Relaxed structures: Pd5CdAs

In Pd5CdAs, one As atom in 4 was replaced by Si or Pb. All runs used one cell of 28 atoms, in which the atoms and the lattice relaxed.

Si substituting for As in Pd5CdAs (P4/mmm), 1 in 4, relaxed in r2SCAN (VASP):
{"group": "I4/mmm", "cell": {"a": 8.015, "c": 14.024}, "sites": [["As", "2b", 0, 0, 0.5], ["As", "4c", 0, 0.5, 0], ["Cd", "8f", 0.25, 0.25, 0.25], ["Pd", "4d", 0, 0.5, 0.25], ["Pd", "4e", 0, 0, 0.2489], ["Pd", "16n", 0, 0.2465, 0.1025], ["Pd", "16n", 0, 0.2503, 0.3949], ["Si", "2a", 0, 0, 0]]}

Si substituting for As in Pd5CdAs (P4/mmm), 1 in 4, relaxed in PBE (VASP):
{"group": "I4/mmm", "cell": {"a": 8.082, "c": 14.126}, "sites": [["As", "2b", 0, 0, 0.5], ["As", "4c", 0, 0.5, 0], ["Cd", "8f", 0.25, 0.25, 0.25], ["Pd", "4d", 0, 0.5, 0.25], ["Pd", "4e", 0, 0, 0.2489], ["Pd", "16n", 0, 0.2464, 0.1024], ["Pd", "16n", 0, 0.2503, 0.3951], ["Si", "2a", 0, 0, 0]]}

Pb substituting for As in Pd5CdAs (P4/mmm), 1 in 4, relaxed in r2SCAN (VASP):
{"group": "I4/mmm", "cell": {"a": 8.104, "c": 14.209}, "sites": [["As", "2b", 0, 0, 0.5], ["As", "4c", 0, 0.5, 0], ["Cd", "8f", 0.25, 0.25, 0.25], ["Pb", "2a", 0, 0, 0], ["Pd", "4d", 0, 0.5, 0.25], ["Pd", "4e", 0, 0, 0.2484], ["Pd", "16n", 0, 0.2475, 0.3953], ["Pd", "16n", 0, 0.2621, 0.1118]]}

Pb substituting for As in Pd5CdAs (P4/mmm), 1 in 4, relaxed in PBE (VASP):
{"group": "I4/mmm", "cell": {"a": 8.175, "c": 14.312}, "sites": [["As", "2b", 0, 0, 0.5], ["As", "4c", 0, 0.5, 0], ["Cd", "8f", 0.25, 0.25, 0.25], ["Pb", "2a", 0, 0, 0], ["Pd", "4d", 0, 0.5, 0.25], ["Pd", "4e", 0, 0, 0.2484], ["Pd", "16n", 0, 0.2475, 0.3955], ["Pd", "16n", 0, 0.2624, 0.1117]]}
